Relaxed structures: Pt3Ni5Si4

The amount of Bi in Pt3Ni5Si4 was varied, by putting it in place of one Si atom (next to 8 Ni and 3 Pt) in cells of 36 and 12 atoms. In each cell the atoms and the lattice relaxed.

Pt3Ni5Si4 (P3m1), relaxed in PBE (CP2K):
{"group": "P3m1", "cell": {"a": 3.926, "c": 11.599}, "sites": [["Ni", "1a", 0, 0, 0.5195], ["Ni", "1a", 0, 0, 0.9934], ["Ni", "1b", "1/3", "2/3", 0.6283], ["Ni", "1c", "2/3", "1/3", 0.409], ["Ni", "1c", "2/3", "1/3", 0.8792], ["Pt", "1a", 0, 0, 0.2854], ["Pt", "1a", 0, 0, 0.7518], ["Pt", "1b", "1/3", "2/3", 0.1398], ["Si", "1b", "1/3", "2/3", 0.3698], ["Si", "1b", "1/3", "2/3", 0.8452], ["Si", "1c", "2/3", "1/3", 0.0738], ["Si", "1c", "2/3", "1/3", 0.6047]]}

Bi substituting for Si (next to 8 Ni and 3 Pt) in Pt3Ni5Si4 (P3m1), 8.33% Bi, relaxed in PBEsol (VASP):
{"group": "P31m", "cell": {"a": 6.776, "c": 11.679}, "sites": [["Bi", "1a", 0, 0, 0.595], ["Ni", "1a", 0, 0, 0.3834], ["Ni", "1a", 0, 0, 0.889], ["Ni", "2b", "1/3", "2/3", 0.3995], ["Ni", "2b", "1/3", "2/3", 0.884], ["Ni", "3c", 0, 0.3341, 0.0002], ["Ni", "3c", 0, 0.3638, 0.5113], ["Ni", "3c", 0, 0.6454, 0.6462], ["Pt", "3c", 0, 0.3296, 0.7648], ["Pt", "3c", 0, 0.3343, 0.2778], ["Pt", "3c", 0, 0.6658, 0.1373], ["Si", "1a", 0, 0, 0.0792], ["Si", "2b", "1/3", "2/3", 0.075], ["Si", "2b", "1/3", "2/3", 0.5953], ["Si", "3c", 0, 0.6636, 0.3593], ["Si", "3c", 0, 0.6663, 0.8517]]}

Bi substituting for Si (next to 8 Ni and 3 Pt) in Pt3Ni5Si4 (P3m1), 8.33% Bi, relaxed in PBE (CP2K):
{"group": "P31m", "cell": {"a": 6.817, "c": 12.13}, "sites": [["Bi", "1a", 0, 0, 0.5939], ["Ni", "1a", 0, 0, 0.3849], ["Ni", "1a", 0, 0, 0.8922], ["Ni", "2b", "1/3", "2/3", 0.3987], ["Ni", "2b", "1/3", "2/3", 0.8876], ["Ni", "3c", 0, 0.3341, 0.0026], ["Ni", "3c", 0, 0.3698, 0.5089], ["Ni", "3c", 0, 0.6397, 0.6503], ["Pt", "3c", 0, 0.327, 0.7692], ["Pt", "3c", 0, 0.3338, 0.278], ["Pt", "3c", 0, 0.6657, 0.1389], ["Si", "1a", 0, 0, 0.0769], ["Si", "2b", "1/3", "2/3", 0.0734], ["Si", "2b", "1/3", "2/3", 0.5898], ["Si", "3c", 0, 0.6639, 0.3543], ["Si", "3c", 0, 0.6649, 0.8489]]}

Bi substituting for Si (next to 8 Ni and 3 Pt) in Pt3Ni5Si4 (P3m1), 25% Bi, relaxed in PBEsol (VASP):
12
Lattice="3.8721 0 0 -1.9361 3.3534 0 0 0 12.8506" pbc="T T T"
Ni 0 0 0.106
Si 1.936 1.118 0.984
Pt 0 2.236 1.743
Pt 0 0 3.374
Si 0 2.236 4.419
Ni 1.936 1.118 4.825
Ni 0 0 5.96
Bi 1.936 1.118 7.505
Ni 0 2.236 8.819
Pt 0 0 10.185
Si 0 2.236 11.156
Ni 1.936 1.118 11.604

Bi substituting for Si (next to 8 Ni and 3 Pt) in Pt3Ni5Si4 (P3m1), 25% Bi, relaxed in PBE (CP2K):
12
Lattice="3.9088 0 0 -1.9544 3.3852 0 0 0 13.2558" pbc="T T T"
Ni 0 0 0.122
Si 1.954 1.128 1.002
Pt 0 2.257 1.802
Pt 0 0 3.472
Si 0 2.257 4.508
Ni 1.954 1.128 4.969
Ni 0 0 6.093
Bi 1.954 1.128 7.73
Ni 0 2.257 9.151
Pt 0 0 10.544
Si 0 2.257 11.508
Ni 1.954 1.128 12.005
